Crystal record: Hf2Co3Al (P63/mmc)

The starting structure is that of Sc2Fe3Si (P63/mmc), with Fe replaced by Co, Sc replaced by Hf, and Si replaced by Al.

Method
VASP relaxed the atoms and the lattice in PBE, with PBE PAW potentials (Al, Co, Hf_pv), a 520 eV cutoff, Gaussian smearing of 0.1 eV and 6×6×4 k-points along the computed cell's own vectors. The spins are collinear and spin–orbit coupling is left out, so no moment has an orbital part. An atom's moment is the part within a sphere round it, so the atoms' moments needn't add up to the cell's.

Computing times, on virtual CPUs of a shared server
Method | k-points | Work | Runs | Total CPU time
PBE (VASP) | 6×6×4 | 1 cell of 12 atoms, relaxed | 5 | 2.3 h
A total includes any relaxation, mostly from another method's geometry, and further runs for band edges, spin states, other properties or references, whose cells and meshes can differ.

The PBE formation energy is against the pure elements, each relaxed by the same method, and has no fitted corrections. In a test on known compounds, such values lay typically 0.05 eV per atom from measured enthalpies, and over 0.18 in one case of ten. It doesn't show whether the crystal is stable against other compounds.

Structure
The crystal is hexagonal (P63/mmc). Its 12-atom cell in JSON:
{"lattice_angstrom": [[5.0658, 0.0, 0.0], [-2.5329, 4.3871, 0.0], [0.0, 0.0, 7.646]], "species": ["Al", "Al", "Co", "Co", "Co", "Co", "Co", "Co", "Hf", "Hf", "Hf", "Hf"], "fractional": [[0.0, 0.0, 0.5], [0.0, 0.0, 0.0], [0.1724, 0.8276, 0.25], [0.1724, 0.3447, 0.25], [0.6553, 0.8276, 0.25], [0.8276, 0.1724, 0.75], [0.8276, 0.6553, 0.75], [0.3447, 0.1724, 0.75], [0.3333, 0.6667, 0.9411], [0.6667, 0.3333, 0.0589], [0.6667, 0.3333, 0.4411], [0.3333, 0.6667, 0.5589]]}

Spin moments in μB, in the same order of atoms:
PBE: 0.00 0.00 0.00 0.00 0.00 0.00 0.00 0.00 0.00 0.00 0.00 0.00

Results
Property | Method and value
Net spin moment of the 12-atom cell | PBE gives 0.00 μB
Formation energy | PBE gives −0.493 eV/atom
Volume | PBE gives 14.16 Å³ per atom

In PBE the state given has no atom with a moment of 0.1 μB or more, and no gap or one of under 0.1 eV. Its spins started with sizes of 2.5 μB on Co. The crystal was first relaxed from a start with parallel spins, and two other patterns of signs were then tried at that geometry. Both ended with much the same moments as the first. An order that wasn't tried may lie lower. The relaxation kept the symmetry of the atoms and their starting spins. Any distortions of under 0.02 Å were then averaged out.